Relaxed structures: VW7N8

A uniaxial stress strained VW7N8 along [0001]. Positive strain is tensile. The atoms and the rest of the lattice relaxed, so that the only stress is the imposed one.

VW7N8 (P3m1), -0.75% uniaxial strain along [0001], relaxed in PBEsol (VASP):
{"group": "P3m1", "cell": {"a": 5.666, "c": 5.64}, "sites": [["N", "1b", "1/3", "2/3", 0.7231], ["N", "1c", "2/3", "1/3", 0.2246], ["N", "3d", 0.1651, 0.3302, 0.2513], ["N", "3d", 0.3289, 0.1645, 0.7424], ["V", "1a", 0, 0, 0.4869], ["W", "1a", 0, 0, 0.9886], ["W", "3d", 0.0135, 0.5068, 0.992], ["W", "3d", 0.508, 0.0159, 0.4912]]}

VW7N8 (P3m1), +0.75% uniaxial strain along [0001], relaxed in PBEsol (VASP):
{"group": "P3m1", "cell": {"a": 5.639, "c": 5.725}, "sites": [["N", "1b", "1/3", "2/3", 0.7255], ["N", "1c", "2/3", "1/3", 0.2271], ["N", "3d", 0.1654, 0.3307, 0.2503], ["N", "3d", 0.3297, 0.1649, 0.7419], ["V", "1a", 0, 0, 0.4853], ["W", "1a", 0, 0, 0.9873], ["W", "3d", 0.011, 0.5055, 0.9924], ["W", "3d", 0.5067, 0.0134, 0.4917]]}

VW7N8 (P3m1), +1.5% uniaxial strain along [0001], relaxed in PBEsol (VASP):
{"group": "P3m1", "cell": {"a": 5.626, "c": 5.768}, "sites": [["N", "1b", "1/3", "2/3", 0.7267], ["N", "1c", "2/3", "1/3", 0.2283], ["N", "3d", 0.1655, 0.331, 0.2497], ["N", "3d", 0.3301, 0.165, 0.7417], ["V", "1a", 0, 0, 0.4845], ["W", "1a", 0, 0, 0.9867], ["W", "3d", 0.0099, 0.5049, 0.9926], ["W", "3d", 0.5061, 0.0121, 0.4919]]}

VW7N8 (P3m1), +1.5% uniaxial strain along [0001], other dimensions held, relaxed in PBEsol (VASP):
{"group": "P3m1", "cell": {"a": 5.652, "c": 5.768}, "sites": [["N", "1b", "1/3", "2/3", 0.7252], ["N", "1c", "2/3", "1/3", 0.2267], ["N", "3d", 0.1656, 0.3312, 0.2503], ["N", "3d", 0.3302, 0.1651, 0.7424], ["V", "1a", 0, 0, 0.4842], ["W", "1a", 0, 0, 0.9866], ["W", "3d", 0.0116, 0.5058, 0.9926], ["W", "3d", 0.5069, 0.0138, 0.4918]]}
